Relaxed structures: SrCaY4O8

In SrCaY4O8, every Y atom was replaced by Sc, La or Lu. Each began in the structure of SrCaY4O8, and the atoms and the lattice relaxed within its symmetry.

SrCaSc4O8 (Amm2), relaxed in PBEsol (VASP):
{"group": "Amm2", "cell": {"a": 10.451, "b": 3.134, "c": 10.32}, "sites": [["Ca", "2b", 0.5, 0, 0.1106], ["O", "2a", 0, 0, 0.565], ["O", "2b", 0.5, 0, 0.4515], ["O", "4c", 0.1482, 0, 0.2628], ["O", "4c", 0.2515, 0, 0.9982], ["O", "4c", 0.3633, 0, 0.7343], ["Sc", "4c", 0.1827, 0, 0.633], ["Sc", "4c", 0.3252, 0, 0.3646], ["Sr", "2a", 0, 0, 0.8867]]}

SrCaLa4O8 (Amm2), unstable to distortion according to a learned potential, relaxed in PBEsol (VASP):
{"group": "Amm2", "cell": {"a": 11.308, "b": 3.501, "c": 11.749}, "sites": [["Ca", "2b", 0.5, 0, 0.1102], ["La", "4c", 0.1773, 0, 0.6307], ["La", "4c", 0.3284, 0, 0.3676], ["O", "2a", 0, 0, 0.5304], ["O", "2b", 0.5, 0, 0.4832], ["O", "4c", 0.1412, 0, 0.2669], ["O", "4c", 0.2496, 0, 0.9973], ["O", "4c", 0.3658, 0, 0.7324], ["Sr", "2a", 0, 0, 0.8863]]}

SrCaLu4O8 (Amm2), relaxed in PBEsol (VASP):
{"group": "Amm2", "cell": {"a": 10.821, "b": 3.254, "c": 10.793}, "sites": [["Ca", "2b", 0.5, 0, 0.1115], ["Lu", "4c", 0.1808, 0, 0.6318], ["Lu", "4c", 0.3265, 0, 0.3661], ["O", "2a", 0, 0, 0.5515], ["O", "2b", 0.5, 0, 0.4636], ["O", "4c", 0.1445, 0, 0.2644], ["O", "4c", 0.2512, 0, 0.9981], ["O", "4c", 0.3657, 0, 0.7334], ["Sr", "2a", 0, 0, 0.8858]]}

SrCaSc4O8 (Amm2), held on the lattice of SrCaY4O8, relaxed in r2SCAN (VASP):
{"group": "Amm2", "cell": {"a": 11.001, "b": 3.333, "c": 11.075}, "sites": [["Ca", "2b", 0.5, 0, 0.0955], ["O", "2a", 0, 0, 0.5654], ["O", "2b", 0.5, 0, 0.4475], ["O", "4c", 0.1519, 0, 0.2595], ["O", "4c", 0.251, 0, 0.0003], ["O", "4c", 0.3552, 0, 0.7405], ["Sc", "4c", 0.1812, 0, 0.6371], ["Sc", "4c", 0.3237, 0, 0.3604], ["Sr", "2a", 0, 0, 0.8961]]}

SrCaSc4O8 (Amm2), held on the lattice of SrCaY4O8, relaxed in PBEsol (VASP):
{"group": "Amm2", "cell": {"a": 10.92, "b": 3.313, "c": 11.006}, "sites": [["Ca", "2b", 0.5, 0, 0.0933], ["O", "2a", 0, 0, 0.5651], ["O", "2b", 0.5, 0, 0.4479], ["O", "4c", 0.1513, 0, 0.2594], ["O", "4c", 0.2507, 0, 0.0008], ["O", "4c", 0.3548, 0, 0.7414], ["Sc", "4c", 0.1811, 0, 0.6369], ["Sc", "4c", 0.3231, 0, 0.3599], ["Sr", "2a", 0, 0, 0.8966]]}
